Relaxed structures from a DFT study of F on N's site in Si2ON2 (Cmc21)

They can include metastable forms and reference structures, such as a clean host or a free molecule. Learned potentials proposed many of the starting structures, and made any amorphous part.

A periodic cell (FN31O16Si32, charge +2), relaxed in r2SCAN:
80
Lattice="8.8846 -5.5009 0 -8.8846 -5.5009 0 0 -5.5009 -9.712" pbc="T T T"
Si 7.305 -10.176 -9.71
Si -2.877 -7.437 -9.709
O -4.422 -12.58 -9.452
O -0.006 -9.815 -9.463
O -0.005 -15.363 -9.411
O 4.43 -12.63 -9.405
N -2.504 -14.435 -8.963
N 2.487 -14.425 -8.966
N -6.93 -11.682 -8.964
N -1.922 -11.688 -8.959
N 1.937 -11.667 -8.971
N 6.933 -11.693 -8.959
N -2.508 -8.947 -8.951
N 2.473 -8.904 -8.952
Si -5.845 -8.888 -7.392
Si 1.469 -6.637 -7.44
Si -1.568 -11.847 -7.285
Si 1.542 -11.817 -7.302
Si -2.816 -9.104 -7.277
Si 2.88 -9.122 -7.294
Si 6.001 -9.063 -7.296
Si -1.649 -6.306 -7.286
O 0.001 -12.201 -7.031
O -4.424 -9.463 -7.005
O 4.435 -9.408 -7.045
O -0.029 -6.531 -6.993
N -2.51 -13.069 -6.53
N 2.504 -13.064 -6.528
F -6.872 -10.293 -6.484
N -1.916 -10.336 -6.521
N 1.928 -10.326 -6.532
N 6.879 -10.321 -6.53
N -2.493 -7.587 -6.526
N 2.476 -7.59 -6.527
Si 1.562 -10.177 -4.851
Si 6.01 -7.417 -4.856
Si -1.618 -4.664 -4.875
Si -1.567 -10.186 -4.841
Si -5.989 -7.395 -4.841
Si -2.845 -7.43 -4.844
Si 2.867 -7.438 -4.845
O -0.004 -4.293 -4.788
Si 1.531 -4.641 -4.678
O 0.002 -9.848 -4.593
O -4.423 -7.092 -4.619
O 4.426 -7.081 -4.637
N -1.949 -11.69 -4.092
N 1.944 -11.687 -4.102
N -6.355 -8.93 -4.103
N -2.494 -8.939 -4.099
N 2.495 -8.936 -4.102
N 6.382 -8.928 -4.095
N -1.911 -6.179 -4.109
N 1.921 -6.179 -4.118
Si -2.845 -9.086 -2.423
Si 2.877 -9.096 -2.431
Si -7.325 -6.335 -2.429
Si -1.571 -6.328 -2.426
Si 1.566 -6.34 -2.414
Si 7.31 -6.341 -2.42
Si -2.875 -3.584 -2.422
Si 2.911 -3.579 -2.407
O 0 -12.192 -2.175
O -4.42 -9.426 -2.166
O 4.439 -9.431 -2.177
O 0.004 -6.658 -2.174
N -1.916 -10.322 -1.671
N 1.928 -10.321 -1.669
N -6.364 -7.564 -1.685
N -2.496 -7.568 -1.68
N 2.517 -7.568 -1.691
N 6.362 -7.57 -1.667
N -1.934 -4.817 -1.677
N 1.939 -4.812 -1.691
Si -2.849 -7.42 -0.006
Si 2.867 -7.389 -0.031
Si -7.339 -4.664 -0.011
Si -1.573 -4.677 -0.004
Si 1.551 -4.652 -0.014
Si 2.919 -1.923 -0.029

A periodic cell (FN31O16Si32, charge -2), relaxed in r2SCAN:
80
Lattice="8.8846 -5.5009 0 -8.8846 -5.5009 0 0 -5.5009 -9.712" pbc="T T T"
O 0.025 -15.413 -9.652
Si -2.824 -13.001 -9.691
Si 2.877 -13.019 -9.653
Si -1.584 -10.223 -9.67
Si 1.585 -10.225 -9.684
Si -2.864 -7.491 -9.682
O 4.46 -12.611 -9.471
O -0.003 -9.882 -9.453
O -4.399 -12.678 -9.449
N -7.02 -11.806 -9.138
N -6.359 -9.023 -8.955
N 2.536 -8.983 -8.966
N -2.446 -14.516 -8.947
N -1.915 -11.752 -8.936
N 1.944 -11.737 -8.936
N -2.578 -9.024 -8.925
N -1.895 -6.266 -8.942
Si 1.711 -6.205 -7.413
Si -1.564 -11.856 -7.257
Si 6.078 -9.161 -7.268
Si 2.914 -9.064 -7.289
Si -1.497 -6.414 -7.265
F 0.669 -14.637 -7.248
Si 1.615 -11.857 -7.243
Si -3.087 -9.175 -7.243
Si -6.485 -9.4 -7.081
O 4.489 -9.418 -7.053
O 0.012 -11.995 -6.975
O 0.105 -6.589 -7.032
O -4.635 -9.509 -6.945
N 2.587 -7.518 -6.581
N -2.41 -13.158 -6.517
N 2.507 -13.089 -6.5
N -2.071 -10.39 -6.502
N 2 -10.303 -6.531
N -2.476 -7.66 -6.53
N -1.935 -4.917 -6.494
Si -1.587 -10.221 -4.866
Si 1.591 -10.16 -4.873
Si -2.832 -7.459 -4.856
Si 6.087 -7.5 -4.853
Si -5.961 -7.411 -4.87
Si 2.917 -7.392 -4.898
Si 1.741 -4.542 -4.889
Si -1.459 -4.734 -4.849
O -0.007 -9.875 -4.67
O 4.515 -7.194 -4.624
O -4.381 -7.063 -4.605
O 0.097 -4.414 -4.576
N -1.906 -11.74 -4.091
N 2.005 -11.649 -4.111
N -2.493 -8.981 -4.081
N 6.489 -8.993 -4.084
N 2.479 -8.885 -4.123
N -1.87 -6.246 -4.09
N 2.096 -6.115 -4.105
N -6.325 -8.839 -3.98
Si 2.897 -9.062 -2.457
Si -2.834 -9.137 -2.409
Si -1.507 -6.383 -2.417
Si 7.363 -6.396 -2.421
Si -7.242 -6.336 -2.447
Si 1.662 -6.314 -2.448
Si -2.817 -3.636 -2.426
Si 2.923 -3.574 -2.372
O 4.479 -9.413 -2.263
O 0.062 -12.191 -2.215
O 0.079 -6.662 -2.213
O -4.397 -9.441 -2.102
N -1.952 -10.409 -1.671
N 1.997 -10.32 -1.732
N -6.293 -7.556 -1.684
N 2.551 -7.572 -1.662
N -2.418 -7.637 -1.65
N 6.455 -7.645 -1.643
N -1.934 -4.891 -1.644
N 1.977 -4.819 -1.643
Si -7.262 -4.706 -0.051
Si 7.352 -4.758 -0.007
Si 2.9 -1.974 -0.021

A periodic cell (FN31O16Si32, charge -1, atomic moments summing to 0.5 μB), relaxed in r2SCAN:
80
Lattice="8.8846 -5.5009 0 -8.8846 -5.5009 0 0 -5.5009 -9.712" pbc="T T T"
Si -2.853 -12.946 -9.708
O 0.039 -15.326 -9.55
O -4.426 -12.628 -9.495
O 4.49 -12.563 -9.529
O 0.014 -9.862 -9.491
N 2.555 -14.407 -9.074
N -1.933 -11.693 -8.96
N 1.994 -11.656 -9.015
N -6.885 -11.633 -8.977
N -2.456 -8.929 -8.968
N 2.498 -8.904 -8.991
N -2.447 -14.442 -8.94
N 6.986 -11.676 -8.945
Si -5.968 -9.148 -7.399
Si -1.518 -11.84 -7.295
Si 1.647 -11.817 -7.343
Si -2.804 -9.083 -7.294
Si 6.052 -9.084 -7.268
Si 2.89 -9.005 -7.319
Si -1.491 -6.302 -7.271
Si 1.737 -6.069 -7.189
O 0.064 -12.11 -7.097
O -4.376 -9.409 -7.065
O 4.465 -9.363 -7.081
O 0.107 -6.458 -7.088
N 2.612 -13.061 -6.651
N 1.989 -10.288 -6.581
N 2.583 -7.482 -6.557
N -2.439 -13.075 -6.523
N -1.893 -10.332 -6.537
N 6.926 -10.335 -6.476
N -2.394 -7.585 -6.527
F -8.198 -9.17 -6.207
Si -6.03 -7.49 -4.954
Si 1.366 -4.697 -4.992
Si -1.516 -10.187 -4.867
Si 1.631 -10.173 -4.907
Si -2.872 -7.474 -4.871
Si 2.903 -7.384 -4.872
Si 6.044 -7.421 -4.857
Si -1.629 -4.723 -4.788
O -4.454 -7.229 -4.659
O 0.056 -9.852 -4.634
O 4.484 -7.065 -4.608
N 1.982 -11.703 -4.179
N -6.471 -8.981 -4.207
N 2.557 -8.932 -4.153
O -0.109 -4.61 -4.244
N -1.895 -11.694 -4.11
N -2.449 -8.964 -4.108
N 6.37 -8.929 -4.09
N -2.074 -6.216 -4.06
N 1.965 -6.179 -4.124
Si 2.89 -9.053 -2.472
Si -7.272 -6.327 -2.499
Si 1.555 -6.312 -2.482
Si 2.84 -3.597 -2.53
Si -2.874 -9.106 -2.447
Si -1.586 -6.359 -2.427
Si 7.346 -6.334 -2.437
Si -2.854 -3.577 -2.416
O -4.46 -9.42 -2.29
O 0.039 -12.13 -2.219
O 4.456 -9.366 -2.167
O -0.01 -6.686 -2.2
N -1.96 -10.343 -1.671
N 1.974 -10.317 -1.749
N -6.368 -7.573 -1.733
N -2.489 -7.613 -1.663
N 6.453 -7.582 -1.667
N 2.511 -7.541 -1.731
N -1.961 -4.846 -1.669
N 1.931 -4.806 -1.714
Si 2.914 -7.388 -0.07
Si -7.267 -4.662 -0.068
Si -1.557 -4.687 -0.011
Si 1.594 -4.651 -0.042
Si 7.349 -4.672 -0.01
Si -2.82 -1.911 0.001
Si 2.869 -1.899 -0.038

A periodic cell (FN31O16Si32, charge +2), relaxed in HSE06:
80
Lattice="8.8846 -5.5009 0 -8.8846 -5.5009 0 0 -5.5009 -9.712" pbc="T T T"
Si 2.845 -12.83 -9.704
Si -7.339 -10.125 -9.681
Si 1.477 -10.081 -9.683
O -4.389 -12.682 -9.457
O -0.084 -9.793 -9.468
O -0.017 -15.394 -9.419
O 4.417 -12.594 -9.438
N -2.463 -14.465 -8.985
N -1.933 -11.706 -8.97
N 6.918 -11.726 -8.998
N -6.882 -11.627 -8.965
N -2.582 -8.968 -8.966
N 2.425 -14.345 -8.911
N 1.968 -11.554 -8.923
N 2.207 -8.675 -8.782
Si 1.435 -7.137 -7.735
Si -1.583 -11.859 -7.295
Si 1.546 -11.774 -7.262
Si -2.884 -9.119 -7.285
Si 6.062 -9.123 -7.325
Si -5.924 -8.882 -7.32
Si -1.615 -6.395 -7.338
O 4.475 -9.492 -7.16
Si 2.93 -9.125 -7.2
O -0.023 -6.836 -7.195
O -0.002 -12.155 -7.044
O -4.479 -9.449 -7.001
N -2.494 -13.121 -6.551
N 6.968 -10.383 -6.569
N 2.508 -12.997 -6.494
N -1.973 -10.359 -6.537
N 1.936 -10.299 -6.478
N -2.531 -7.606 -6.541
N 2.506 -7.599 -6.503
F -6.866 -10.111 -6.407
Si -1.603 -10.203 -4.862
Si 6.011 -7.452 -4.878
Si -2.86 -7.44 -4.859
Si -1.588 -4.697 -4.894
Si 1.533 -10.125 -4.811
Si 2.855 -7.384 -4.836
Si -5.991 -7.333 -4.811
O 0.005 -4.301 -4.759
Si 1.559 -4.585 -4.704
O -0.041 -9.84 -4.616
O -4.42 -7.054 -4.595
O 4.435 -7.111 -4.647
N -1.943 -11.721 -4.117
N 1.949 -11.623 -4.064
N -2.535 -8.961 -4.118
N 6.37 -8.971 -4.128
N -6.374 -8.86 -4.069
N 2.431 -8.863 -4.067
N -1.892 -6.209 -4.13
N 1.973 -6.098 -4.084
Si -2.902 -3.6 -2.453
Si -2.853 -9.102 -2.438
Si 2.843 -9.038 -2.407
Si 7.31 -6.364 -2.443
Si -7.33 -6.282 -2.402
Si -1.567 -6.333 -2.444
Si 1.581 -6.267 -2.39
Si 2.906 -3.533 -2.395
O 0.003 -12.176 -2.169
O 4.406 -9.389 -2.201
O 0.016 -6.579 -2.182
O -4.431 -9.396 -2.148
N -1.933 -10.35 -1.697
N -2.458 -7.596 -1.696
N 6.365 -7.597 -1.693
N -6.347 -7.515 -1.676
N 2.489 -7.515 -1.65
N -1.994 -4.843 -1.689
N 1.922 -10.274 -1.634
N 1.942 -4.739 -1.624
Si -5.937 -7.319 -0.052
Si -2.806 -7.463 -0.025
Si -1.643 -4.688 -0.019
Si 7.311 -4.717 -0.027
Si -2.909 -1.953 -0.028

A periodic cell (FN31O16Si32, charge +1, net moment 1 μB), relaxed in HSE06:
80
Lattice="8.8846 -5.5009 0 -8.8846 -5.5009 0 0 -5.5009 -9.712" pbc="T T T"
Si -7.341 -10.235 -9.683
Si 7.307 -10.146 -9.7
Si -2.871 -7.411 -9.692
O -4.441 -12.555 -9.479
O 0.019 -9.858 -9.503
O -0.005 -15.338 -9.437
O 4.426 -12.653 -9.427
N -2.509 -14.403 -8.955
N -1.941 -11.66 -8.955
N 1.937 -11.703 -8.969
N 2.536 -8.959 -8.984
N 1.863 -6.271 -8.979
N 2.487 -14.471 -8.935
N 6.921 -11.654 -8.936
N -2.471 -8.916 -8.943
Si 1.102 -7.16 -7.672
Si -1.573 -11.822 -7.284
Si 1.547 -11.837 -7.3
Si -2.803 -9.065 -7.273
Si 2.863 -9.124 -7.293
Si 5.979 -9.027 -7.288
Si -5.879 -8.94 -7.339
Si -1.627 -6.243 -7.256
O -0.008 -12.192 -7.043
O -4.401 -9.411 -7.008
O 4.421 -9.375 -7.033
O -0.022 -6.267 -6.913
N 2.37 -7.633 -6.562
N 2.506 -13.061 -6.522
N -2.523 -13.034 -6.528
N 1.938 -10.356 -6.534
N -1.913 -10.31 -6.519
N 6.828 -10.276 -6.501
N -2.462 -7.554 -6.517
F -6.79 -10.159 -6.413
Si 1.565 -10.186 -4.859
Si 2.804 -7.443 -4.916
Si 5.967 -7.391 -4.859
Si -1.613 -4.622 -4.864
Si -1.575 -10.167 -4.84
Si -5.992 -7.398 -4.839
Si -2.84 -7.399 -4.844
O -0.002 -4.267 -4.76
O 4.376 -7.098 -4.693
Si 1.54 -4.64 -4.737
O -0.001 -9.879 -4.598
O -4.422 -7.095 -4.625
N -2.006 -11.655 -4.084
N 1.952 -11.685 -4.092
N -6.36 -8.93 -4.101
N -2.468 -8.901 -4.091
N 2.466 -8.93 -4.102
N 6.382 -8.885 -4.082
N 1.908 -6.176 -4.135
N -1.929 -6.138 -4.101
Si -2.841 -9.063 -2.421
Si 2.858 -9.103 -2.433
Si -7.321 -6.341 -2.419
Si -1.574 -6.301 -2.425
Si 1.571 -6.346 -2.434
Si 7.298 -6.319 -2.422
Si -2.882 -3.555 -2.415
Si 2.909 -3.587 -2.42
O -0.012 -12.169 -2.209
O -4.413 -9.407 -2.189
O 4.433 -9.401 -2.191
O 0 -6.631 -2.192
N -1.924 -10.305 -1.661
N -6.372 -7.586 -1.693
N 2.487 -7.589 -1.68
N -2.491 -7.548 -1.674
N 6.366 -7.548 -1.652
N -1.947 -4.796 -1.671
N 1.971 -4.838 -1.697
N 1.945 -10.341 -1.649
Si -2.867 -7.392 -0.004
Si 2.857 -7.44 -0.015
Si -1.561 -4.657 -0.003
Si 1.583 -4.688 -0.024
Si 2.896 -1.928 -0.029

A periodic cell (FN31O16Si32), relaxed in HSE06:
80
Lattice="8.8846 -5.5009 0 -8.8846 -5.5009 0 0 -5.5009 -9.712" pbc="T T T"
Si -2.83 -12.948 -9.695
Si 7.371 -10.172 -9.706
Si -2.806 -7.401 -9.691
O 0.062 -15.327 -9.533
O -4.407 -12.641 -9.479
O 4.494 -12.577 -9.524
O 0.021 -9.872 -9.521
N 2.579 -14.453 -9.087
N -6.907 -11.683 -9.121
N -1.928 -11.685 -8.951
N 1.982 -11.695 -9.024
N 2.521 -8.929 -9.026
N -2.424 -14.441 -8.923
N 7.015 -11.671 -8.916
N -2.443 -8.918 -8.949
Si -5.966 -9.253 -7.413
Si 1.79 -6.121 -7.412
Si 1.628 -11.87 -7.349
Si -1.53 -11.843 -7.284
Si -2.793 -9.08 -7.282
Si 6.055 -9.081 -7.255
Si 2.901 -9.04 -7.349
Si -1.436 -6.278 -7.245
O 0.049 -12.163 -7.081
O -4.374 -9.413 -7.063
O 4.469 -9.38 -7.079
O 0.187 -6.37 -7.07
N 2.542 -13.172 -6.651
N 1.989 -10.321 -6.611
N 2.569 -7.479 -6.63
N -2.477 -13.062 -6.512
N -1.893 -10.336 -6.528
N -2.328 -7.584 -6.522
N 6.961 -10.31 -6.44
F 0.812 -4.045 -6.087
Si -6.004 -7.477 -4.976
Si -1.517 -10.195 -4.859
Si 1.631 -10.171 -4.938
Si -2.833 -7.472 -4.877
Si 5.965 -7.382 -4.855
Si 2.847 -7.333 -4.938
O -4.426 -7.248 -4.724
Si -1.7 -4.666 -4.737
O 0.06 -9.887 -4.646
O 4.405 -6.958 -4.644
Si 1.252 -4.53 -4.622
N 2.022 -11.688 -4.204
N 2.524 -8.876 -4.201
N 1.827 -6.12 -4.208
N -1.931 -11.692 -4.099
N -6.45 -8.924 -4.127
N -2.419 -8.95 -4.094
N 6.229 -8.906 -4.088
N -2.053 -6.198 -4.058
O -0.236 -4.38 -4.028
Si 2.869 -9.036 -2.52
Si -7.26 -6.334 -2.532
Si 1.542 -6.312 -2.486
Si 2.911 -3.581 -2.479
Si -2.825 -9.111 -2.432
Si -1.599 -6.338 -2.412
Si 7.359 -6.348 -2.436
Si -2.901 -3.561 -2.393
O 0.057 -12.173 -2.267
O -4.41 -9.438 -2.265
O -0.017 -6.649 -2.194
O 4.412 -9.356 -2.148
N 1.936 -10.297 -1.815
N -6.311 -7.558 -1.76
N 2.51 -7.53 -1.761
N -1.914 -10.35 -1.659
N -2.468 -7.613 -1.652
N -2.005 -4.839 -1.655
N 1.955 -4.809 -1.733
N 6.454 -7.578 -1.649
Si 2.925 -7.414 -0.081
Si -7.267 -4.663 -0.138
Si 2.914 -1.932 -0.086
Si -1.561 -4.679 -0.005
Si 1.594 -4.679 -0.05

A periodic cell (FN31O16Si32, charge -1, net moment 1 μB), relaxed in HSE06:
80
Lattice="8.8846 -5.5009 0 -8.8846 -5.5009 0 0 -5.5009 -9.712" pbc="T T T"
Si -1.561 -10.202 -9.703
Si 1.591 -10.14 -9.686
Si 2.85 -7.37 -9.655
Si 2.875 -12.916 -9.644
Si -7.342 -10.138 -9.607
O -4.432 -12.594 -9.49
O 4.468 -12.634 -9.454
O 0.004 -9.866 -9.451
N -2.509 -14.463 -8.961
N -1.925 -11.716 -8.952
N 6.962 -11.706 -8.975
N -2.505 -8.969 -8.951
N 1.997 -11.627 -8.914
N 2.482 -8.889 -8.921
N 2.44 -14.379 -8.832
N -6.939 -11.647 -8.845
F 0.568 -4.695 -7.496
Si -1.541 -11.855 -7.281
Si -2.917 -9.123 -7.28
Si 6.018 -9.123 -7.287
Si -1.605 -6.408 -7.29
Si 1.611 -11.76 -7.246
Si 2.854 -9.006 -7.248
Si 1.374 -6.248 -7.161
Si -6.062 -9.042 -7.116
O 0.039 -12.122 -7.033
O -4.481 -9.476 -7.033
O 4.432 -9.361 -7.035
O -0.106 -6.968 -7.013
N -2.426 -13.126 -6.534
N 2.579 -12.945 -6.479
N -1.963 -10.352 -6.53
N 6.885 -10.402 -6.532
N 1.928 -10.248 -6.488
N -2.608 -7.598 -6.541
N 2.49 -7.507 -6.498
Si 1.738 -4.698 -5.092
Si -1.589 -10.186 -4.859
Si 6.087 -7.485 -4.864
Si -2.888 -7.426 -4.854
Si -1.47 -4.725 -4.904
Si 1.559 -10.12 -4.814
Si -6.011 -7.362 -4.788
Si 2.908 -7.41 -4.844
O 0.117 -4.426 -4.817
O -0.027 -9.835 -4.595
O 4.512 -7.23 -4.625
O -4.431 -7.05 -4.519
N -1.926 -11.707 -4.111
N -2.535 -8.953 -4.112
N 6.529 -8.972 -4.101
N -6.421 -8.883 -4.098
N -1.886 -6.221 -4.12
N 2.135 -6.098 -4.069
N 1.955 -11.615 -4.041
N 2.46 -8.881 -4.042
Si -2.912 -9.085 -2.438
Si 2.898 -9.057 -2.382
Si -1.516 -6.363 -2.445
Si -7.295 -6.258 -2.364
Si 1.653 -6.29 -2.433
Si 7.304 -6.335 -2.433
Si -2.809 -3.617 -2.45
Si 2.818 -3.528 -2.428
O 4.489 -9.383 -2.251
O 0.069 -6.644 -2.252
O 0.002 -12.044 -2.164
O -4.487 -9.319 -2.18
N -2.078 -10.374 -1.685
N -2.446 -7.598 -1.675
N 6.441 -7.62 -1.673
N -1.917 -4.865 -1.667
N 2.049 -10.304 -1.568
N -6.438 -7.543 -1.617
N 2.531 -7.548 -1.616
N 1.948 -4.787 -1.643
O -0.037 -9.792 -0.085
Si -2.863 -7.445 -0.006
Si 7.291 -4.69 -0.043
Si -2.85 -1.954 -0.008

A periodic cell (FN31O16Si32, charge -2), relaxed in HSE06:
80
Lattice="8.8846 -5.5009 0 -8.8846 -5.5009 0 0 -5.5009 -9.712" pbc="T T T"
Si -1.555 -10.2 -9.71
Si 1.603 -10.138 -9.681
Si 2.872 -12.915 -9.63
Si 2.83 -7.357 -9.621
O -4.436 -12.595 -9.499
O 4.472 -12.621 -9.466
O 0.009 -9.868 -9.455
Si -7.437 -10.122 -9.435
N -2.507 -14.457 -8.974
N -1.925 -11.714 -8.959
N 6.957 -11.694 -8.999
N -2.495 -8.962 -8.962
N 2.004 -11.616 -8.898
N 2.494 -8.898 -8.901
N 2.446 -14.346 -8.799
N -6.934 -11.658 -8.763
F -8.372 -10.023 -7.761
Si -1.538 -11.857 -7.287
Si -2.914 -9.112 -7.288
Si 6.033 -9.137 -7.301
Si -1.586 -6.409 -7.319
Si 1.622 -11.76 -7.228
Si 2.878 -9.054 -7.233
Si -6.07 -9.008 -7.066
O -0.107 -7 -7.084
O 0.042 -12.126 -7.035
O -4.468 -9.454 -7.04
O 4.457 -9.425 -7.048
Si 1.418 -6.329 -7.038
N -2.601 -7.586 -6.55
N -2.431 -13.132 -6.544
N 2.627 -12.884 -6.457
N 6.909 -10.408 -6.55
N -1.955 -10.349 -6.54
N 1.922 -10.255 -6.459
N 2.532 -7.594 -6.45
Si 1.723 -4.768 -5.271
Si -1.588 -10.186 -4.867
Si 6.096 -7.502 -4.868
Si -2.892 -7.418 -4.864
Si -1.445 -4.729 -4.923
O 0.126 -4.398 -4.861
Si 1.565 -10.128 -4.78
Si -6.018 -7.365 -4.755
Si 2.92 -7.443 -4.796
O -0.029 -9.835 -4.59
O 4.529 -7.265 -4.595
O -4.423 -7.039 -4.494
N -1.92 -11.714 -4.128
N -2.541 -8.954 -4.126
N 6.536 -8.99 -4.11
N -6.439 -8.886 -4.106
N -1.869 -6.224 -4.133
N 2.164 -6.098 -4.075
N 1.96 -11.607 -3.99
N 2.454 -8.902 -3.983
Si -2.941 -9.075 -2.456
Si -1.501 -6.365 -2.457
Si -2.814 -3.626 -2.458
Si 1.675 -6.281 -2.449
Si 7.291 -6.331 -2.444
Si 2.781 -3.512 -2.446
Si 2.88 -9.084 -2.312
O 0.083 -6.637 -2.268
Si -7.298 -6.229 -2.303
O -0.016 -12.009 -2.159
O 4.49 -9.387 -2.235
O -4.512 -9.268 -2.184
N -2.151 -10.389 -1.706
N -2.439 -7.598 -1.686
N 6.444 -7.628 -1.686
N -1.912 -4.869 -1.674
N -6.483 -7.551 -1.577
N 2.53 -7.542 -1.601
N 1.954 -4.788 -1.636
N 2.062 -10.315 -1.462
O -0.073 -9.775 -0.268
Si 7.275 -4.681 -0.082
Si -2.869 -7.441 -0.017
Si -2.852 -1.949 -0.022

A periodic cell (FN31O16Si32, charge -4), relaxed in HSE06:
80
Lattice="8.8846 -5.5009 0 -8.8846 -5.5009 0 0 -5.5009 -9.712" pbc="T T T"
O -0.055 -15.386 -9.663
Si -1.563 -10.161 -9.71
Si 1.627 -10.225 -9.68
Si 2.803 -13.055 -9.637
Si -7.357 -10.283 -9.624
Si 2.789 -7.451 -9.64
O 4.382 -12.689 -9.505
O -4.485 -12.569 -9.53
O 0.025 -9.905 -9.511
N 6.757 -11.619 -9.054
N -2.484 -14.394 -8.995
N -1.979 -11.668 -8.962
N -2.518 -8.928 -8.977
N 1.917 -11.752 -8.914
N -6.381 -9.065 -8.91
N 2.598 -9.022 -8.95
N 1.729 -6.321 -8.915
Si 0.761 -7.132 -7.412
Si -1.466 -6.357 -7.428
F 0.746 -14.623 -7.261
Si -1.616 -11.81 -7.282
Si -3.017 -9.059 -7.292
Si 6.052 -9.148 -7.309
Si 1.58 -11.822 -7.222
O 4.531 -9.652 -7.169
Si 2.968 -9.08 -7.233
Si -6.358 -9.179 -7.084
O -0.035 -11.995 -7.006
O -4.57 -9.366 -7.044
N 7.022 -10.34 -6.565
N -2.532 -7.548 -6.58
N -2.503 -13.103 -6.547
N 2.51 -13.02 -6.472
N -2.052 -10.315 -6.54
N 2.017 -10.334 -6.483
N 2.99 -7.627 -6.47
O 0.805 -6.072 -6.119
Si 1.617 -4.909 -5.195
Si -1.574 -10.159 -4.9
Si 6.096 -7.483 -4.853
Si -2.865 -7.38 -4.915
Si -1.388 -4.703 -4.924
Si 1.603 -10.177 -4.835
Si -6.006 -7.459 -4.81
Si 3.03 -7.478 -4.843
O 0.003 -9.86 -4.656
O -4.419 -7.047 -4.582
O 0.138 -4.333 -4.551
O 4.59 -7.244 -4.354
N -1.89 -11.688 -4.145
N 1.956 -11.686 -4.051
N 6.536 -8.977 -4.121
N -6.358 -8.949 -4.091
N -2.492 -8.907 -4.142
N -1.888 -6.184 -4.137
N 2.226 -6.17 -4.055
N 2.49 -8.956 -4.034
Si -2.885 -9.039 -2.478
Si -1.508 -6.322 -2.47
Si 1.683 -6.338 -2.466
Si 7.305 -6.319 -2.461
Si -2.83 -3.602 -2.479
Si 2.846 -3.594 -2.455
Si 2.872 -9.128 -2.38
Si -7.3 -6.356 -2.386
O 0.069 -6.634 -2.276
O -0.016 -12.122 -2.181
O 4.481 -9.431 -2.227
O -4.436 -9.336 -2.169
N -1.994 -10.309 -1.752
N 6.385 -7.582 -1.716
N -2.46 -7.546 -1.697
N -1.914 -4.828 -1.681
N 2.004 -10.387 -1.602
N -6.448 -7.628 -1.624
N 2.464 -7.638 -1.615
N 2.012 -4.869 -1.632
Si 7.254 -4.662 -0.074
Si -2.908 -7.4 -0.025
Si -2.931 -1.93 -0.045

A periodic cell (FN31O16Si32, charge -3, net moment 1 μB), relaxed in HSE06:
80
Lattice="8.8846 -5.5009 0 -8.8846 -5.5009 0 0 -5.5009 -9.712" pbc="T T T"
Si -2.883 -12.937 -9.71
Si -1.554 -10.189 -9.7
Si 1.613 -10.164 -9.672
Si 2.879 -12.946 -9.636
Si 2.807 -7.375 -9.639
O -4.452 -12.608 -9.487
O 4.478 -12.609 -9.482
Si -7.415 -10.139 -9.514
O 0.016 -9.892 -9.452
N -2.492 -14.445 -8.954
N 6.961 -11.665 -8.979
N -2.461 -8.933 -8.95
N 2.482 -14.396 -8.86
N -1.945 -11.699 -8.946
N 2.006 -11.648 -8.904
N 2.505 -8.92 -8.907
N 1.868 -6.198 -8.881
F -8.366 -10.02 -7.785
Si -1.529 -11.846 -7.279
Si -2.874 -9.083 -7.274
Si 6.044 -9.128 -7.278
Si -1.526 -6.382 -7.3
Si 1.648 -11.814 -7.23
Si 2.875 -9.04 -7.231
O 0.046 -12.133 -7.051
Si -6.082 -9.206 -7.085
O -0.05 -6.961 -7.121
Si 1.475 -6.188 -7.068
O -4.407 -9.398 -7.012
O 4.465 -9.419 -7.041
N -2.437 -13.111 -6.531
N 2.609 -12.976 -6.489
N 6.946 -10.38 -6.516
N -1.915 -10.332 -6.532
N 1.946 -10.284 -6.476
N -2.535 -7.565 -6.533
N 2.533 -7.571 -6.471
Si 1.596 -4.737 -5.206
Si -1.563 -10.182 -4.857
Si 6.06 -7.474 -4.861
Si -2.895 -7.425 -4.863
Si -1.501 -4.715 -4.855
Si 1.594 -10.146 -4.8
Si -6.029 -7.42 -4.8
Si 2.896 -7.413 -4.82
O -0.002 -9.843 -4.581
O 4.504 -7.181 -4.598
O 0.031 -4.38 -4.562
O -4.435 -7.075 -4.53
N -1.917 -11.71 -4.122
N -2.519 -8.952 -4.114
N 6.431 -8.975 -4.1
N -6.439 -8.896 -4.073
N -1.929 -6.22 -4.097
N 2.121 -6.11 -4.059
N 1.968 -11.636 -4.027
N 2.489 -8.909 -4.018
Si -2.931 -9.077 -2.447
Si -1.521 -6.355 -2.436
Si 1.655 -6.284 -2.441
Si 7.302 -6.328 -2.439
Si -2.839 -3.607 -2.433
Si 2.796 -3.528 -2.438
Si 2.869 -9.073 -2.339
Si -7.286 -6.259 -2.342
O -0.007 -12.034 -2.178
O 4.474 -9.371 -2.182
O -4.496 -9.299 -2.171
O 0.058 -6.633 -2.232
N -2.131 -10.384 -1.698
N -2.453 -7.595 -1.667
N 6.449 -7.613 -1.673
N -1.932 -4.855 -1.659
N -6.458 -7.562 -1.599
N 2.517 -7.546 -1.611
N 1.96 -4.798 -1.624
N 2.041 -10.32 -1.537
O -0.065 -9.74 -0.287
Si 7.292 -4.664 -0.072
Si -2.84 -1.925 -0.005
